Relaxed structures: MgLaNi2Ga2

In MgLaNi2Ga2, every Ga atom was replaced by Al, In or Sn. Each began in the structure of MgLaNi2Ga2, and the atoms and the lattice relaxed within its symmetry.

MgLaNi2Al2 (P-3m1), relaxed in PBEsol (VASP):
{"group": "P-3m1", "cell": {"a": 4.222, "c": 7.017}, "sites": [["Al", "2d", "1/3", "2/3", 0.6988], ["La", "1a", 0, 0, 0], ["Mg", "1b", 0, 0, 0.5], ["Ni", "2d", "1/3", "2/3", 0.3474]]}

MgLaNi2In2 (P-3m1), relaxed in PBEsol (VASP):
{"group": "P-3m1", "cell": {"a": 4.462, "c": 6.967}, "sites": [["In", "2d", "1/3", "2/3", 0.698], ["La", "1a", 0, 0, 0], ["Mg", "1b", 0, 0, 0.5], ["Ni", "2d", "1/3", "2/3", 0.3007]]}

MgLaNi2Sn2 (P-3m1), relaxed in PBEsol (VASP):
{"group": "P-3m1", "cell": {"a": 4.354, "c": 7.319}, "sites": [["La", "1a", 0, 0, 0], ["Mg", "1b", 0, 0, 0.5], ["Ni", "2d", "1/3", "2/3", 0.3655], ["Sn", "2d", "1/3", "2/3", 0.7216]]}

MgLaNi2Al2 (P-3m1), held on the lattice of MgLaNi2Ga2, relaxed in r2SCAN (VASP):
{"group": "P-3m1", "cell": {"a": 4.202, "c": 7.046}, "sites": [["Al", "2d", "1/3", "2/3", 0.6981], ["La", "1a", 0, 0, 0], ["Mg", "1b", 0, 0, 0.5], ["Ni", "2d", "1/3", "2/3", 0.3538]]}

MgLaNi2Al2 (P-3m1), held on the lattice of MgLaNi2Ga2, relaxed in PBEsol (VASP):
{"group": "P-3m1", "cell": {"a": 4.191, "c": 6.925}, "sites": [["Al", "2d", "1/3", "2/3", 0.7004], ["La", "1a", 0, 0, 0], ["Mg", "1b", 0, 0, 0.5], ["Ni", "2d", "1/3", "2/3", 0.3461]]}
